Relaxed structures: Hf2N2IBr

In a sheet of Hf2N2IBr, one Br atom in 4 was replaced by S, Se or Te. All runs used one cell of 24 atoms, in which the atoms and the in-plane lattice relaxed.

A sheet of Hf2N2IBr, relaxed in PBE (VASP):
24
Lattice="7.3349 0 0 -3.6675 6.3522 0 0 0 19.5475" pbc="T T F"
I 0 2.117 6.255
I 3.667 2.117 6.255
I -1.834 5.294 6.255
I 1.834 5.294 6.255
Hf 0 0 8.476
Hf 3.667 0 8.476
Hf -1.834 3.176 8.476
Hf 1.834 3.176 8.476
N 1.834 1.059 8.882
N 5.501 1.059 8.882
N 0 4.235 8.882
N 3.667 4.235 8.882
N 0 0 10.619
N 3.667 0 10.619
N -1.834 3.176 10.619
N 1.834 3.176 10.619
Hf 1.834 1.059 11.028
Hf 5.501 1.059 11.028
Hf 0 4.235 11.028
Hf 3.667 4.235 11.028
Br 0 2.117 13.004
Br 3.667 2.117 13.004
Br -1.834 5.294 13.004
Br 1.834 5.294 13.004

S substituting for Br in a sheet of Hf2N2IBr, 1 in 4, spin-polarized, relaxed in PBE (VASP):
24
Lattice="7.281 0 0 -3.6405 6.3056 0 0 0 19.5475" pbc="T T F"
I 0 2.102 6.129
I 3.641 2.098 6.135
I -1.817 5.257 6.135
I 1.817 5.257 6.135
Hf 0 0 8.521
Hf -1.821 3.153 8.521
Hf 1.821 3.153 8.521
Hf 3.641 0 8.618
N 3.641 4.204 8.833
N 1.808 1.058 8.879
N 5.473 1.058 8.879
N 0 4.189 8.879
N 1.857 3.174 10.606
N 5.424 3.174 10.606
N 3.641 6.263 10.606
N 3.641 0 10.678
Hf 1.764 1.084 11.136
Hf 5.518 1.084 11.136
Hf 0 4.138 11.136
Hf 3.641 4.204 11.067
S 0 2.102 12.746
Br 3.641 2.116 13.052
Br -1.832 5.248 13.052
Br 1.832 5.248 13.052

Se substituting for Br in a sheet of Hf2N2IBr, 1 in 4, spin-polarized, relaxed in PBE (VASP):
24
Lattice="7.2958 0 0 -3.6479 6.3184 0 0 0 19.5475" pbc="T T F"
I 0 2.106 6.168
I 3.648 2.102 6.181
I -1.82 5.268 6.181
I 1.82 5.268 6.181
Hf 0 0.001 8.497
Hf 3.648 0 8.55
Hf -1.823 3.159 8.497
Hf 1.823 3.159 8.497
N 3.648 4.212 8.847
N 1.816 1.058 8.873
N 5.48 1.058 8.873
N 0 4.203 8.873
N 3.648 0 10.648
N 1.847 3.173 10.604
N 5.448 3.173 10.604
N 3.648 6.291 10.604
Hf 3.648 4.212 11.039
Hf 1.792 1.072 11.092
Hf 5.504 1.072 11.092
Hf 0 4.175 11.092
Se 0 2.106 12.96
Br 3.648 2.116 13.035
Br -1.832 5.261 13.035
Br 1.832 5.261 13.035
